Relaxed structures: La2CoNiN

One point defect at a time was put into La2CoNiN: Co-on-La antisite; H interstitial. The perfect cell has 30 atoms. Its lattice was held, and the atoms relaxed.

La2CoNiN (P4/mmm), relaxed in r2SCAN:
{"group": "P4/mmm", "cell": {"a": 5.187, "c": 3.528}, "sites": [["Co", "1a", 0, 0, 0], ["La", "2e", 0, 0.5, 0.5], ["N", "1b", 0, 0, 0.5], ["Ni", "1c", 0.5, 0.5, 0]]}

La2CoNiN (P4/mmm), relaxed in r2SCAN+rVV10:
{"group": "P4/mmm", "cell": {"a": 5.163, "c": 3.519}, "sites": [["Co", "1a", 0, 0, 0], ["La", "2e", 0, 0.5, 0.5], ["N", "1b", 0, 0, 0.5], ["Ni", "1c", 0.5, 0.5, 0]]}

A neutral Co-on-La antisite in La2CoNiN (P4/mmm), 30-atom cell, spin-polarized, relaxed in r2SCAN (doubtful: the cell's symmetry or starting geometry may have kept it from a lower structure):
{"group": "Fmmm", "cell": {"a": 10.374, "b": 10.374, "c": 21.166}, "sites": [["Co", "4a", 0, 0, 0], ["Co", "8d", 0.25, 0, 0.25], ["Co", "16n", 0.2184, 0, 0.082], ["La", "4b", 0, 0, 0.5], ["La", "8e", 0.25, 0.25, 0], ["La", "8i", 0, 0, 0.1654], ["La", "8i", 0, 0, 0.3373], ["La", "16j", 0.25, 0.25, 0.166], ["N", "8g", 0.2036, 0, 0], ["N", "16n", 0.2487, 0, 0.3345], ["Ni", "8c", 0, 0.25, 0.25], ["Ni", "16m", 0, 0.2218, 0.0627]]}

A neutral Co-on-La antisite in La2CoNiN (P4/mmm), 30-atom cell, spin-polarized, relaxed in PBEsol (doubtful: the cell's symmetry or starting geometry may have kept it from a lower structure):
{"group": "Fmmm", "cell": {"a": 10.233, "b": 10.233, "c": 21.051}, "sites": [["Co", "4a", 0, 0, 0], ["Co", "8d", 0.25, 0, 0.25], ["Co", "16n", 0.2194, 0, 0.082], ["La", "4b", 0, 0, 0.5], ["La", "8e", 0.25, 0.25, 0], ["La", "8i", 0, 0, 0.1675], ["La", "8i", 0, 0, 0.3376], ["La", "16j", 0.25, 0.25, 0.1656], ["N", "8g", 0.1997, 0, 0], ["N", "16n", 0.2495, 0, 0.1656], ["Ni", "8c", 0, 0.25, 0.25], ["Ni", "16m", 0, 0.2153, 0.0634]]}

A neutral H interstitial in La2CoNiN (P4/mmm), 30-atom cell, relaxed in r2SCAN (doubtful: the cells may differ in a second way, such as a distortion that only some of them made, so their differences needn't come from the stated change):
31
Lattice="-5.1868 5.1868 0 -5.1868 -5.1868 0 5.1868 0 10.5831" pbc="T T T"
Co -5.145 -5.145 0.026
H -3.81 -3.81 0.017
Co -5.186 0 0.024
Ni -2.57 2.617 0.453
La -5.193 -2.595 1.814
La -7.782 -0.006 1.814
N -5.189 -0.002 1.785
La -2.59 -0.021 1.775
N -0.01 -0.01 1.808
La -5.208 2.597 1.775
Ni -2.662 2.525 3.19
Co -5.185 0.002 3.547
Co -0.011 -0.011 3.571
Ni -2.608 -2.608 3.908
La -0.009 -2.606 5.303
N -5.199 -0.012 5.301
La -2.606 -0.009 5.303
N -0.011 -0.011 5.331
La -0.032 2.58 5.321
La -2.607 5.154 5.321
Ni -2.62 -2.62 6.599
Co -5.194 -0.007 7.059
Co 0.009 0.009 7.085
Ni -2.545 2.641 7.602
La 0.005 -2.575 8.825
N -5.179 0.008 8.821
La -2.575 0.005 8.825
N 0.016 0.016 8.846
La 2.619 0.047 8.857
La 0.047 2.619 8.857
Ni -2.661 2.526 10.285

A neutral H interstitial in La2CoNiN (P4/mmm), 30-atom cell, relaxed in PBEsol (doubtful: the cells may differ in a second way, such as a distortion that only some of them made, so their differences needn't come from the stated change):
31
Lattice="-5.1167 5.1167 0 -5.1167 -5.1167 0 5.1167 0 10.5254" pbc="T T T"
Co -5.07 -5.07 0.026
H -3.765 -3.765 0.011
Co -5.118 -0.001 0.024
Ni -2.536 2.58 0.428
La -5.116 -2.56 1.806
La -7.676 0.001 1.806
N -5.118 -0.002 1.777
La -2.557 -0.027 1.767
N -0.011 -0.011 1.796
La -5.144 2.56 1.767
Ni -2.626 2.49 3.189
Co -5.113 0.004 3.529
Co -0.012 -0.012 3.549
Ni -2.577 -2.577 3.891
La -0.007 -2.572 5.279
N -5.13 -0.013 5.275
La -2.572 -0.007 5.279
N -0.013 -0.013 5.3
La -0.042 2.544 5.291
La -2.573 5.075 5.291
Ni -2.591 -2.591 6.608
Co -5.125 -0.008 7.025
Co 0.01 0.01 7.045
Ni -2.512 2.605 7.512
La 0.001 -2.539 8.776
N -5.109 0.007 8.777
La -2.539 0.001 8.776
N 0.016 0.016 8.798
La 2.582 0.056 8.807
La 0.056 2.582 8.807
Ni -2.601 2.516 10.223

A neutral H interstitial in La2CoNiN (P4/mmm), 30-atom cell, relaxed in r2SCAN+rVV10 (doubtful: the cells may differ in a second way, such as a distortion that only some of them made, so their differences needn't come from the stated change):
31
Lattice="-5.1629 5.1629 0 -5.1629 -5.1629 0 5.1629 0 10.5558" pbc="T T T"
Co -5.121 -5.121 0.026
H -3.79 -3.79 0.012
Co -5.164 -0.001 0.024
Ni -2.554 2.609 0.435
La -5.164 -2.582 1.812
La -7.745 -0.001 1.812
N -5.164 -0.001 1.781
La -2.577 -0.024 1.77
N -0.009 -0.009 1.803
La -5.187 2.586 1.77
Ni -2.65 2.513 3.197
Co -5.159 0.004 3.539
Co -0.011 -0.011 3.561
Ni -2.598 -2.598 3.891
La -0.007 -2.594 5.291
N -5.175 -0.012 5.288
La -2.594 -0.007 5.291
N -0.011 -0.011 5.317
La -0.039 2.568 5.307
La -2.595 5.124 5.307
Ni -2.611 -2.611 6.603
Co -5.17 -0.007 7.042
Co 0.009 0.009 7.066
Ni -2.539 2.624 7.558
La -0.002 -2.564 8.8
N -5.156 0.007 8.8
La -2.564 -0.002 8.8
N 0.014 0.014 8.823
La 2.605 0.049 8.834
La 0.049 2.605 8.834
Ni -2.637 2.526 10.264
